Relaxed structures: PbF2

In PbF2, every Pb atom was replaced by Ca, Sr or Ba. Each began in the structure of PbF2, and the atoms and the lattice relaxed within its symmetry.

SrF2 (Pnma), relaxed in PBEsol (GPAW):
{"group": "Pnma", "cell": {"a": 6.257, "b": 3.769, "c": 7.391}, "sites": [["F", "4c", 0.024, 0.75, 0.6668], ["F", "4c", 0.1426, 0.75, 0.0726], ["Sr", "4c", 0.249, 0.25, 0.8872]]}

BaF2 (Pnma), relaxed in PBEsol (GPAW):
{"group": "Pnma", "cell": {"a": 6.665, "b": 4.024, "c": 7.891}, "sites": [["Ba", "4c", 0.2495, 0.25, 0.8848], ["F", "4c", 0.0285, 0.75, 0.6679], ["F", "4c", 0.1414, 0.75, 0.07]]}

BaF2 (Pnma), held on the lattice of PbF2, relaxed in PBEsol (GPAW):
{"group": "Pnma", "cell": {"a": 6.395, "b": 3.857, "c": 7.653}, "sites": [["Ba", "4c", 0.2476, 0.75, 0.3794], ["F", "4c", 0.0388, 0.75, 0.6771], ["F", "4c", 0.1423, 0.75, 0.066]]}
